Relaxed structures: ScAlN2

One point defect at a time was put into ScAlN2: N vacancy (next to 3 Al and 1 Sc); Al vacancy; Sc-on-Al antisite. The perfect cell has 36 atoms. Its lattice was held, and the atoms relaxed.

A neutral Al vacancy in ScAlN2 (P3m1), 36-atom cell, spin-polarized, relaxed in PBEsol (VASP):
{"group": "R3m", "cell": {"a": 9.982, "c": 15.352}, "sites": [["Al", "3a", 0, 0, 0.1657], ["Al", "3a", 0, 0, 0.5024], ["Al", "18c", 0.0025, 0.3415, 0.8322], ["N", "3a", 0, 0, 0.0434], ["N", "3a", 0, 0, 0.3795], ["N", "3a", 0, 0, 0.7072], ["N", "9b", 0.1995, 0.399, 0.5342], ["N", "9b", 0.2203, 0.1102, 0.1976], ["N", "9b", 0.2219, 0.4438, 0.1992], ["N", "18c", 0.0012, 0.3316, 0.0439], ["Sc", "9b", 0.2212, 0.1106, 0.0021], ["Sc", "9b", 0.2213, 0.1106, 0.3371], ["Sc", "9b", 0.222, 0.444, 0.3403]]}

A neutral Sc-on-Al antisite in ScAlN2 (P3m1), 36-atom cell, relaxed in PBEsol (VASP):
{"group": "R3m", "cell": {"a": 9.982, "c": 15.352}, "sites": [["Al", "3a", 0, 0, 0.1628], ["Al", "3a", 0, 0, 0.4992], ["Al", "18c", 0.0052, 0.3377, 0.1669], ["N", "3a", 0, 0, 0.0377], ["N", "3a", 0, 0, 0.3761], ["N", "3a", 0, 0, 0.7096], ["N", "9b", 0.2133, 0.4265, 0.5365], ["N", "9b", 0.2211, 0.1106, 0.5309], ["N", "9b", 0.2218, 0.1109, 0.194], ["N", "18c", 0.0018, 0.3306, 0.3779], ["Sc", "3a", 0, 0, 0.8424], ["Sc", "9b", 0.2192, 0.4384, 0.6754], ["Sc", "9b", 0.2213, 0.1107, 0.3347], ["Sc", "9b", 0.2221, 0.4442, 0.3362]]}
